Computed properties of Nb4S5Se3 (P3m1)

This crystal was derived from W4S5Se3 (P3m1; itself made from WS2 by substitution) by replacing W by Nb.

We optimised the atoms and lattice with plane-wave PBE+D3(BJ) in VASP, keeping the symmetry.

Computing times, on virtual CPUs of a shared server
Method | k-points | One run
PBE+D3(BJ) (VASP) | 12×12×2 | 2.6 min on 2 CPUs
One run is the wall time to compute the 12-atom cell from scratch, at fixed geometry with those k-points, plus any analysis of its bands, orbitals and charges, which differs between methods.

The density of states is a broadened average over interpolated bands, and can be 20% or more from the value at the Fermi level itself. The orbitals' densities at the program's own Fermi level add up to more than the PBE+D3(BJ) density of states. Two such values in three are over 10% too low, and some by half. The formation energy's elemental references include the S8 molecule.

The crystal is trigonal (P3m1). Its primitive cell in extended XYZ format, in Å:
12
Lattice="3.3454 0 0 -1.6727 2.8972 0 0 0 24.3051" pbc="T T T"
S 1.673 0.966 7.642
S 0 0 1.499
S 1.673 0.966 10.738
S 0 0 13.557
S 0 0 16.651
Se 0 0 4.754
Se 1.673 0.966 19.514
Se 1.673 0.966 22.939
Nb 1.673 0.966 3.02
Nb 0 0 9.194
Nb 1.673 0.966 15.098
Nb 0 0 21.224

Formation energy (eV/atom): PBE+D3(BJ) gives −1.039
Volume per atom (Å³): PBE+D3(BJ) gives 19.63
Density of states within 0.4 eV of E_F (states/eV per atom): PBE+D3(BJ) gives 0.70

It has no band gap in PBE+D3(BJ), and the states at the Fermi level are mainly Nb d. The tight-binding model GFN1-xTB disagrees on the volume per atom, giving 16.49 Å³.